Relaxed structures from a DFT study of interstitial Si in AlF3 (R-3c)

They can include metastable forms and reference structures, such as a clean host or a free molecule. Learned potentials proposed many of the starting structures, and made any amorphous part.

A periodic cell (16 Al and 48 F atoms), relaxed in DD-RSH-CAM:
64
Lattice="-4.884 -8.4593 0 -9.768 0 0 -4.884 -2.8198 -8.323" pbc="T T T"
Al -14.658 -11.276 -8.321
Al -9.775 -11.276 -8.322
Al -12.217 -7.047 -8.321
Al -7.331 -7.046 -8.321
F -14.376 -9.877 -7.268
F -9.501 -9.888 -7.251
F -15.981 -7.982 -7.319
F -11.098 -7.986 -7.326
F -8.653 -7.555 -7.269
F -7.066 -5.651 -7.261
F -11.925 -5.644 -7.273
F -13.575 -3.775 -7.293
F -8.693 -3.772 -7.289
F -11.133 -3.285 -7.282
F -6.25 -3.304 -7.295
F -13.539 -7.53 -7.249
Al -14.659 -8.457 -6.241
Al -9.775 -8.454 -6.243
Al -12.216 -4.227 -6.241
Al -7.334 -4.227 -6.242
F -15.777 -9.38 -5.23
F -10.894 -9.356 -5.215
F -13.341 -8.928 -5.158
F -8.451 -8.926 -5.162
F -14.944 -7.039 -5.211
F -10.045 -7.022 -5.233
F -13.301 -5.169 -5.201
F -8.415 -5.149 -5.184
F -10.86 -4.675 -5.184
F -5.975 -4.684 -5.195
F -12.506 -2.811 -5.21
F -7.598 -2.803 -5.22
Al -12.219 -9.866 -4.159
Al -7.331 -9.866 -4.16
Al -9.775 -5.637 -4.16
Al -4.892 -5.635 -4.16
F -11.096 -2.346 -3.159
F -6.214 -2.343 -3.162
F -11.951 -8.47 -3.098
F -7.038 -8.46 -3.113
F -13.576 -6.588 -3.124
F -8.687 -6.598 -3.138
F -11.136 -6.125 -3.136
F -6.249 -6.105 -3.119
F -9.504 -4.251 -3.087
F -4.606 -4.234 -3.108
F -8.656 -1.917 -3.104
F -3.772 -1.892 -3.094
Al -12.216 -7.047 -2.079
Al -7.333 -7.046 -2.079
Al -9.775 -2.817 -2.078
Al -4.892 -2.813 -2.081
F -12.485 -5.621 -1.061
F -7.619 -5.628 -1.05
F -10.893 -3.72 -1.053
F -6.013 -3.738 -1.07
F -10.048 -1.383 -1.071
F -13.302 -7.966 -1.025
F -8.416 -7.992 -1.041
F -10.859 -7.504 -1.03
F -5.975 -7.494 -1.027
F -8.45 -3.284 -0.995
F -3.569 -3.294 -1
F -5.176 -1.399 -1.046

A periodic cell (16 Al, 48 F and 1 Si atoms, charge +1, net moment 1 μB), relaxed in DD-RSH-CAM:
65
Lattice="-4.884 -8.4593 0 -9.768 0 0 -4.884 -2.8198 -8.323" pbc="T T T"
F -9.498 -9.81 -7.39
F -13.488 -3.807 -7.396
F -6.295 -3.353 -7.394
F -14.346 -9.88 -7.291
F -16.01 -8.029 -7.293
F -11.148 -8.013 -7.288
F -13.575 -7.513 -7.29
F -8.659 -7.495 -7.274
F -11.901 -5.69 -7.275
F -7.026 -5.679 -7.283
F -8.72 -3.782 -7.276
F -11.108 -3.273 -7.285
Al -14.645 -8.474 -6.266
Al -9.763 -8.401 -6.303
Al -12.139 -4.281 -6.305
Al -7.381 -4.282 -6.303
F -15.733 -9.407 -5.213
F -10.87 -9.373 -5.21
F -8.466 -9.047 -5.205
F -13.295 -8.949 -5.21
F -14.91 -7.066 -5.212
F -10.025 -7.06 -5.207
F -8.41 -5.178 -5.204
F -13.348 -5.081 -5.209
F -5.986 -4.753 -5.205
F -10.849 -4.72 -5.203
F -12.433 -2.834 -5.21
F -7.471 -2.833 -5.21
Si -4.87 -2.837 -5.209
Al -9.761 -5.654 -4.151
Al -17.022 -9.848 -4.112
Al -12.265 -9.846 -4.114
Al -14.647 -5.728 -4.113
F -11.91 -8.452 -3.13
F -7.016 -8.439 -3.14
F -13.543 -6.637 -3.143
F -8.692 -6.617 -3.127
F -11.127 -6.101 -3.126
F -6.265 -6.116 -3.129
F -9.463 -4.251 -3.123
F -11.107 -2.397 -3.134
F -8.719 -1.89 -3.143
F -4.613 -4.32 -3.025
F -6.294 -2.319 -3.025
F -3.719 -1.863 -3.02
Al -12.186 -7.053 -2.077
Al -7.336 -7.055 -2.076
Al -9.759 -2.854 -2.077
Al -4.877 -2.834 -2.028
F -13.277 -8.013 -1.077
F -5.959 -7.516 -1.075
F -10.048 -1.426 -1.082
F -8.392 -8.026 -1.047
F -10.83 -7.506 -1.047
F -12.497 -5.653 -1.048
F -7.626 -5.654 -1.048
F -10.831 -3.8 -1.046
F -5.959 -3.79 -1.018
F -8.393 -3.283 -1.045
F -3.51 -3.293 -1.014
F -5.165 -1.42 -1.016
Al -14.645 -8.474 -0.065
Al -9.76 -8.455 -0.017
Al -12.186 -4.255 -0.016
Al -7.337 -4.253 -0.017

A periodic cell (16 Al, 48 F and 1 Si atoms, charge +3, atomic moments summing to 0.7 μB), relaxed in r2SCAN:
65
Lattice="-4.884 -8.4593 0 -9.768 0 0 -4.884 -2.8198 -8.323" pbc="T T T"
Al -14.674 -11.22 -8.314
Al -17.031 -7.062 -8.311
Al -12.25 -7.098 -8.312
F -14.136 -9.856 -7.311
F -16.116 -8.212 -7.313
F -13.703 -7.314 -7.312
F -8.744 -7.327 -7.325
F -11.741 -5.678 -7.334
F -8.814 -3.912 -7.336
F -9.362 -9.868 -7.233
F -11.23 -8.145 -7.228
F -6.864 -5.654 -7.229
F -13.633 -3.877 -7.233
F -6.307 -3.175 -7.232
F -11.211 -3.122 -7.236
Al -14.651 -8.46 -6.349
Al -9.713 -8.381 -6.307
Al -12.169 -4.317 -6.31
Al -7.421 -4.221 -6.31
F -15.538 -9.607 -5.257
F -13.21 -8.657 -5.262
F -15.199 -7.111 -5.266
F -8.285 -8.845 -5.216
F -10.149 -7.076 -5.193
F -13.278 -5.318 -5.211
F -8.335 -5.248 -5.196
F -10.821 -4.588 -5.195
F -7.733 -2.754 -5.216
F -10.714 -9.583 -5.08
F -5.874 -4.485 -5.082
F -12.712 -2.846 -5.081
Si -4.883 -2.823 -4.501
Al -16.892 -9.763 -4.196
Al -12.401 -9.748 -4.195
Al -14.658 -5.867 -4.197
Al -9.769 -5.639 -4.143
F -4.416 -4.056 -3.263
F -6.187 -2.609 -3.264
F -4.049 -1.799 -3.263
F -11.793 -8.525 -3.08
F -6.871 -8.426 -3.125
F -13.629 -6.755 -3.125
F -8.719 -6.691 -3.135
F -11.205 -6.024 -3.135
F -6.26 -5.957 -3.09
F -9.381 -4.203 -3.136
F -11.252 -2.441 -3.081
F -8.8 -1.736 -3.119
Al -12.196 -7.04 -2.044
Al -7.341 -7.042 -2.046
Al -9.767 -2.837 -2.044
Al -4.883 -2.82 -1.746
F -8.378 -8.18 -1.097
F -12.666 -5.573 -1.093
F -8.263 -3.167 -1.095
F -13.218 -8.095 -1.013
F -5.919 -7.396 -1.009
F -10.782 -7.343 -1.01
F -7.783 -5.664 -1.013
F -5.86 -4.017 -1.03
F -10.742 -3.913 -1.018
F -3.359 -3.07 -1.03
F -10.173 -1.429 -1.008
F -5.43 -1.373 -1.035
Al 0 0 -0.003

A periodic cell (16 Al, 48 F and 1 Si atoms, charge +3, atomic moments summing to 0.7 μB), relaxed in r2SCAN:
65
Lattice="-4.884 -8.4593 0 -9.768 0 0 -4.884 -2.8198 -8.323" pbc="T T T"
Al -7.327 -7.067 -8.289
Al -9.782 -2.81 -8.287
Al -4.869 -2.812 -8.287
Al -12.21 -7.05 -7.988
F -9.308 -9.896 -7.253
F -14.201 -9.802 -7.337
F -11.23 -8.246 -7.277
F -16.123 -8.138 -7.255
F -8.832 -7.396 -7.339
F -13.735 -7.296 -7.271
F -6.924 -5.658 -7.251
F -11.665 -5.604 -7.273
F -13.603 -3.952 -7.334
F -8.766 -3.866 -7.25
F -6.294 -3.17 -7.255
F -11.203 -3.117 -7.262
Al -14.714 -8.47 -6.231
Al -9.727 -8.508 -6.234
Al -12.189 -4.168 -6.23
Al -7.327 -4.23 -6.245
F -13.23 -8.739 -5.253
F -10.237 -7.087 -5.256
F -15.628 -9.619 -5.231
F -10.75 -9.558 -5.156
F -8.277 -8.724 -5.229
F -13.159 -5.317 -5.244
F -8.345 -5.284 -5.151
F -5.901 -4.584 -5.153
F -12.728 -2.801 -5.231
F -7.732 -2.818 -5.152
F -15.111 -7.062 -5.148
F -10.769 -4.526 -5.15
Al -17.094 -9.868 -4.267
Al -12.264 -9.79 -4.23
Al -9.809 -5.726 -4.23
Al -14.557 -5.631 -4.227
F -6.776 -8.522 -3.18
F -11.316 -2.558 -3.184
F -3.879 -1.603 -3.175
F -11.826 -8.488 -3.115
F -13.645 -6.661 -3.113
F -8.694 -6.728 -3.136
F -11.155 -6.004 -3.116
F -4.479 -4.163 -3.137
F -8.802 -1.792 -3.131
F -6.332 -5.898 -3.001
F -9.264 -4.254 -3.001
F -6.379 -2.536 -3
Si -7.329 -4.227 -2.42
Al -7.318 -7.275 -2.114
Al -12.209 -7.05 -2.063
Al -9.968 -2.71 -2.117
Al -4.691 -2.699 -2.116
F -7.795 -5.463 -1.183
F -6.024 -4.017 -1.182
F -8.162 -3.206 -1.181
F -13.26 -8.101 -1.054
F -10.772 -7.433 -1.056
F -12.596 -5.615 -1.055
F -8.344 -8.162 -1.036
F -5.953 -7.362 -1
F -10.73 -3.851 -1.008
F -3.406 -3.148 -1.044
F -5.296 -1.474 -1.001
F -10.223 -1.375 -1.044
